Tetragonal PbPtSTe from first principles

PbPtSTe was modelled from PbSnSTe (P4/mmm; itself made from Pb2STe by substitution) by replacing Sn by Pt.

PBE: plane-wave DFT (VASP), gave the structure
MACE-MPA-0: machine-learned potential, relaxed for itself

Computing times, on virtual CPUs of a shared server
Method | k-points | One run
PBE (VASP) | 8×8×6 | 47 s on 1 CPU
r2SCAN+rVV10 (VASP) | 8×8×6 | 2.3 min on 1 CPU
HSE06 (VASP) | 5×5×3 | 2.3 min on 2 CPUs
MACE-MPA-0 | n/a | under 1 s on 1 CPU
One run is the wall time to compute the 4-atom cell from scratch, at fixed geometry with those k-points, plus any analysis of its bands, orbitals and charges, which differs between methods.

A machine-learned potential finds that this structure, once disturbed, distorts and gains at least 442 meV per atom. The density of states is a broadened average over interpolated bands, and can be 20% or more from the value at the Fermi level itself. The formation energy's elemental references include the S8 molecule. The Fermi velocity is from interpolated bands, which at times puts it 10 to 20% too low.

The crystal is tetragonal (P4/mmm). Its primitive cell in POSCAR format:
PbPtSTe
1.0
4.2546 0 0
0 4.2546 0
0 0 5.5103
S Pt Te Pb
1 1 1 1
Direct
0 0 0.5
0.5 0.5 0.5
0.5 0.5 0
0 0 0

Property | Method and value
Formation energy (eV/atom) | PBE gives 0.198, MACE-MPA-0 gives 0.200
Volume per atom (Å³) | PBE gives 24.94, MACE-MPA-0 gives 25.47
Bulk modulus (GPa) | MACE-MPA-0 gives 56
Density of states at E_F (states/eV per atom) | PBE gives 0.56
Highest phonon at Γ (cm⁻¹) | PBE gives 263, MACE-MPA-0 gives 218
Mean Fermi velocity (10⁵ m/s) | PBE gives 7.1

It has no band gap in PBE, and the states at the Fermi level are mainly Pt d and S p.

At 0 K, PBE finds it unstable, with imaginary vibration at the zone centre (down to 124i cm⁻¹). In PBE it is unstable against its elements.